Relaxed structures: Ti5WMn4

Films of Ti5WMn4 with (110) faces were cut to different thicknesses. Each has the bulk's composition, and bare surfaces. Indices refer to the conventional cell of the ordered crystal (P4/mmm). The in-plane lattice was held at the bulk's, and all atoms relaxed.

The (110) surface of Ti5WMn4 (P4/mmm), 4.2 Å film, spin-polarized, relaxed in PBEsol:
20
Lattice="15.1621 0 0 0 4.1852 0 0 0 15.0928" pbc="T T F"
Ti 0 2.093 6.342
Ti 5.848 2.093 6.343
Ti 9.314 2.093 6.343
Ti 3.084 2.093 6.381
Ti 12.078 2.093 6.381
Mn 4.514 0 6.752
W 7.581 0 6.801
Mn 10.649 0 6.752
Mn 1.503 0 7.062
Mn 13.659 0 7.062
Mn 1.503 2.093 8.031
Mn 13.659 2.093 8.031
Mn 4.514 2.093 8.341
W 7.581 2.093 8.292
Mn 10.649 2.093 8.341
Ti 3.084 0 8.712
Ti 5.848 0 8.75
Ti 9.314 0 8.75
Ti 12.078 0 8.712
Ti 0 0 8.751

The (110) surface of Ti5WMn4 (P4/mmm), 4.2 Å film, spin-polarized, relaxed in r2SCAN (doubtful):
20
Lattice="15.4437 0 0 0 4.1971 0 0 0 15.0928" pbc="T T F"
Ti 6.07 2.099 6.191
Ti 9.373 2.099 6.191
Ti 0 2.099 6.287
Ti 3.05 2.099 6.284
Ti 12.394 2.099 6.284
Mn 1.531 0 6.697
Mn 4.629 0 6.696
Mn 10.814 0 6.696
Mn 13.913 0 6.697
W 7.722 0 6.772
W 7.722 2.099 8.321
Mn 1.531 2.099 8.396
Mn 4.629 2.099 8.396
Mn 10.814 2.099 8.396
Mn 13.913 2.099 8.396
Ti 0 0 8.805
Ti 3.05 0 8.809
Ti 12.394 0 8.809
Ti 6.07 0 8.902
Ti 9.373 0 8.902

The (110) surface of Ti5WMn4 (P4/mmm), 6.3 Å film, spin-polarized, relaxed in PBEsol:
30
Lattice="15.1621 0 0 0 4.1852 0 0 0 17.1855" pbc="T T F"
Ti 5.904 2.093 6.425
Ti 9.258 2.093 6.425
Ti 0 2.093 6.487
Ti 2.978 2.093 6.499
Ti 12.185 2.093 6.499
Mn 1.484 0 6.629
Mn 4.492 0 6.597
W 7.581 0 6.555
Mn 10.67 0 6.597
Mn 13.678 0 6.629
Ti 0 0 8.593
Ti 2.972 0 8.593
Ti 5.907 0 8.593
Ti 9.255 0 8.593
Ti 12.19 0 8.593
Mn 1.482 2.093 8.593
Mn 4.467 2.093 8.593
W 7.581 2.093 8.593
Mn 10.695 2.093 8.593
Mn 13.68 2.093 8.593
Mn 1.484 0 10.556
Mn 4.492 0 10.589
W 7.581 0 10.63
Mn 10.67 0 10.589
Mn 13.678 0 10.556
Ti 0 2.093 10.699
Ti 2.978 2.093 10.686
Ti 12.185 2.093 10.686
Ti 5.904 2.093 10.761
Ti 9.258 2.093 10.761

The (110) surface of Ti5WMn4 (P4/mmm), 6.3 Å film, spin-polarized, relaxed in r2SCAN (doubtful):
30
Lattice="15.4437 0 0 0 4.1971 0 0 0 17.1855" pbc="T T F"
Ti 0 2.099 6.314
Ti 3.026 2.099 6.309
Ti 6.087 2.099 6.292
Ti 9.357 2.099 6.292
Ti 12.417 2.099 6.309
Mn 1.529 0 6.521
Mn 4.598 0 6.498
W 7.722 0 6.505
Mn 10.846 0 6.498
Mn 13.914 0 6.521
Ti 0 0 8.593
Ti 3.046 0 8.593
Ti 6.14 0 8.593
Ti 9.303 0 8.593
Ti 12.398 0 8.593
Mn 1.523 2.099 8.593
Mn 4.546 2.099 8.593
W 7.722 2.099 8.593
Mn 10.898 2.099 8.593
Mn 13.921 2.099 8.593
Mn 1.529 0 10.665
Mn 4.598 0 10.688
W 7.722 0 10.681
Mn 10.846 0 10.688
Mn 13.914 0 10.665
Ti 0 2.099 10.872
Ti 3.026 2.099 10.877
Ti 6.087 2.099 10.894
Ti 9.357 2.099 10.894
Ti 12.417 2.099 10.877

The (110) surface of Ti5WMn4 (P4/mmm), 8.4 Å film, spin-polarized, relaxed in PBEsol:
40
Lattice="15.1621 0 0 0 4.1852 0 0 0 19.2783" pbc="T T F"
Ti 5.83 2.093 6.433
Ti 9.333 2.093 6.433
Ti 0 2.093 6.541
Ti 2.965 2.093 6.531
Ti 12.197 2.093 6.531
Mn 1.472 0 6.647
Mn 4.458 0 6.612
Mn 10.705 0 6.612
Mn 13.69 0 6.647
W 7.581 0 6.651
Mn 1.48 2.093 8.547
Mn 4.456 2.093 8.538
W 7.581 2.093 8.466
Mn 10.706 2.093 8.538
Mn 13.682 2.093 8.547
Ti 0 0 8.635
Ti 2.955 0 8.624
Ti 5.855 0 8.611
Ti 9.307 0 8.611
Ti 12.207 0 8.624
Ti 0 2.093 10.643
Mn 1.48 0 10.732
Mn 4.456 0 10.74
Mn 10.706 0 10.74
Mn 13.682 0 10.732
Ti 2.955 2.093 10.654
Ti 5.855 2.093 10.668
Ti 9.307 2.093 10.668
Ti 12.207 2.093 10.654
W 7.581 0 10.813
Mn 1.472 2.093 12.631
W 7.581 2.093 12.627
Mn 13.69 2.093 12.631
Ti 0 0 12.737
Ti 2.965 0 12.747
Ti 12.197 0 12.747
Mn 4.458 2.093 12.667
Mn 10.705 2.093 12.667
Ti 5.83 0 12.845
Ti 9.333 0 12.845

The (110) surface of Ti5WMn4 (P4/mmm), 8.4 Å film, spin-polarized, relaxed in r2SCAN (doubtful):
40
Lattice="15.4437 0 0 0 4.1971 0 0 0 19.2783" pbc="T T F"
Ti 0 2.099 6.196
Ti 3.02 2.099 6.217
Ti 6.073 2.099 6.229
Ti 9.371 2.099 6.229
Ti 12.423 2.099 6.217
Mn 1.517 0 6.48
Mn 4.578 0 6.471
W 7.722 0 6.511
Mn 10.865 0 6.471
Mn 13.926 0 6.48
Mn 4.522 2.099 8.441
W 7.722 2.099 8.439
Mn 10.922 2.099 8.441
Mn 1.52 2.099 8.452
Mn 13.924 2.099 8.452
Ti 0 0 8.589
Ti 3.031 0 8.587
Ti 6.057 0 8.588
Ti 9.387 0 8.588
Ti 12.412 0 8.587
Ti 0 2.099 10.689
Ti 3.031 2.099 10.691
Ti 6.057 2.099 10.69
Ti 9.387 2.099 10.69
Ti 12.412 2.099 10.691
Mn 1.52 0 10.826
Mn 4.522 0 10.838
W 7.722 0 10.839
Mn 10.922 0 10.838
Mn 13.924 0 10.826
Mn 1.517 2.099 12.799
Mn 4.578 2.099 12.807
W 7.722 2.099 12.767
Mn 10.865 2.099 12.807
Mn 13.926 2.099 12.799
Ti 6.073 0 13.049
Ti 9.371 0 13.049
Ti 0 0 13.083
Ti 3.02 0 13.061
Ti 12.423 0 13.061
